Relaxed structures: WMo6C7

The amount of V in WMo6C7 was varied, by putting it in place of one Mo atom (site 1 of 3) in cells of 42 and 14 atoms. In each cell the atoms and the lattice relaxed.

V substituting for Mo (site 1 of 3) in WMo6C7 (P-6m2), 5.56% V, relaxed in r2SCAN (VASP):
{"group": "P31m", "cell": {"a": 5.042, "c": 19.721}, "sites": [["C", "3c", 0, 0.6667, 0.5716], ["C", "3c", 0, 0.6667, 0.428], ["C", "3c", 0, 0.6668, 0.7149], ["C", "3c", 0, 0.6668, 0.8579], ["C", "3c", 0, 0.6668, 0.2849], ["C", "3c", 0, 0.6693, 0.1421], ["C", "3c", 0, 0.6693, 0.0006], ["Mo", "1a", 0, 0, 0.2122], ["Mo", "1a", 0, 0, 0.356], ["Mo", "1a", 0, 0, 0.6435], ["Mo", "1a", 0, 0, 0.7867], ["Mo", "1a", 0, 0, 0.9304], ["Mo", "2b", "1/3", "2/3", 0.0714], ["Mo", "2b", "1/3", "2/3", 0.2131], ["Mo", "2b", "1/3", "2/3", 0.3561], ["Mo", "2b", "1/3", "2/3", 0.6435], ["Mo", "2b", "1/3", "2/3", 0.7866], ["Mo", "2b", "1/3", "2/3", 0.9296], ["V", "1a", 0, 0, 0.0713], ["W", "1a", 0, 0, 0.4998], ["W", "2b", "1/3", "2/3", 0.4998]]}

V substituting for Mo (site 1 of 3) in WMo6C7 (P-6m2), 5.56% V, relaxed in PBEsol (VASP):
{"group": "P31m", "cell": {"a": 5.006, "c": 19.633}, "sites": [["C", "3c", 0, "2/3", 0.5719], ["C", "3c", 0, 0.6667, 0.4278], ["C", "3c", 0, 0.6667, 0.715], ["C", "3c", 0, 0.6668, 0.858], ["C", "3c", 0, 0.6668, 0.2847], ["C", "3c", 0, 0.6695, 0.0007], ["C", "3c", 0, 0.6695, 0.142], ["Mo", "1a", 0, 0, 0.2123], ["Mo", "1a", 0, 0, 0.3559], ["Mo", "1a", 0, 0, 0.6436], ["Mo", "1a", 0, 0, 0.7867], ["Mo", "1a", 0, 0, 0.9304], ["Mo", "2b", "1/3", "2/3", 0.0713], ["Mo", "2b", "1/3", "2/3", 0.213], ["Mo", "2b", "1/3", "2/3", 0.356], ["Mo", "2b", "1/3", "2/3", 0.6436], ["Mo", "2b", "1/3", "2/3", 0.7867], ["Mo", "2b", "1/3", "2/3", 0.9296], ["V", "1a", 0, 0, 0.0713], ["W", "1a", 0, 0, 0.4998], ["W", "2b", "1/3", "2/3", 0.4998]]}

V substituting for Mo (site 1 of 3) in WMo6C7 (P-6m2), 16.7% V, relaxed in r2SCAN (VASP):
14
Lattice="2.9066 0 0 -1.4533 2.5172 0 0 0 19.5961" pbc="T T T"
Mo 0 0 1.322
C 0 1.678 2.75
Mo 0 0 4.15
C 0 1.678 5.569
Mo 0 0 6.976
C 0 1.678 8.394
W 0 0 9.812
C 0 1.678 11.227
Mo 0 0 12.649
C 0 1.678 14.048
Mo 0 0 15.478
C 0 1.678 16.857
V 0 0 18.198
C 0 1.678 19.538

V substituting for Mo (site 1 of 3) in WMo6C7 (P-6m2), 16.7% V, relaxed in PBEsol (VASP):
14
Lattice="2.8851 0 0 -1.4426 2.4986 0 0 0 19.5151" pbc="T T T"
Mo 0 0 1.317
C 0 1.666 2.738
Mo 0 0 4.133
C 0 1.666 5.544
Mo 0 0 6.946
C 0 1.666 8.355
W 0 0 9.772
C 0 1.666 11.185
Mo 0 0 12.598
C 0 1.666 13.993
Mo 0 0 15.414
C 0 1.666 16.788
V 0 0 18.123
C 0 1.666 19.458
